Ga3AlBAs5 (Imm2)

The starting structure is that of GaAs (F-43m), with 1/5 of the Ga replaced by B and 1/5 of the Ga replaced by Al in one ordered arrangement.

Method
Our DFT code relaxed the cell in r2SCAN, with our DFT code's soft PAW datasets, plane waves to 500 eV, Gaussian smearing of 0.02 eV. That geometry also served for the hybrid HSE06 (our DFT code).

Computing times, on virtual CPUs of a shared AMD EPYC server
Method | k-points | One run
r2SCAN (our DFT code) | 7×7×7 | 2.8 min on 1 CPU
TASK (VASP) | 7×7×7 | not given
r2SCAN+SOC (our DFT code) | 7×7×7 | 4.4 min on 2 CPUs
HSE06 (our DFT code) | 4×4×4 | 84 s on 2 CPUs
HISS (our DFT code) | 4×4×4 | 84 s on 2 CPUs
One run is the wall time to compute the 10-atom cell from scratch, at fixed geometry with those k-points, plus any analysis of its bands, orbitals and charges, which differs between methods.

For the thermal conductivity, force constants were fitted to randomly displaced supercells, with k-meshes of their own, for the phonons' Boltzmann equation with three-phonon, four-phonon and isotope scattering. The crystal is perfect, ordered and at its 0 K volume, and conduction and scattering by electrons are left out. With r2SCAN or PBEsol, half of about 90 measured crystals came within a fifth and nine in ten within a factor of 2, not counting the softest and most anharmonic, for which no value is given. A random alloy can conduct several times less than an ordered one, and tens of times less if its masses differ widely. A learned potential lacks long-range dipole forces, and is typically 10 to 25% from DFT.

Structure
Orthorhombic, Imm2 (No. 44), with a = 3.863 Å, b = 3.873 Å, c = 27.888 Å
B 2a (0, 0, 0.0004)
Al 2a (0, 0, 0.4067)
Ga 2a (0, 0, 0.8020), 2a (0, 0, 0.1975), 2a (0, 0, 0.5931)
As 2b (0, 1/2, 0.3545), 2b (1/2, 0, 0.2498), 2b (0, 1/2, 0.1453), 2b (1/2, 0, 0.0406), 2b (1/2, 0, 0.4601)

Stability
At 0 K, r2SCAN finds no imaginary vibration at the zone centre.

Properties
Property | r2SCAN | HSE06
Band gap (eV) | 0.83 | 1.28
Formation energy (eV/atom) | −0.298 | n/a
Volume per atom (Å³) | 20.86 | n/a
Mean lattice thermal conductivity at 300 K (W/(m K)) | 23.0 | n/a

In r2SCAN the gap is direct; the valence edge is mainly As p; the conduction edge is mainly B s and As p. Local-orbital rev-vdW-DF2 in the program CP2K disagrees on the band gap, giving 0.35 eV. PBEsol in the program VASP disagrees on the formation energy, giving −0.162 eV/atom.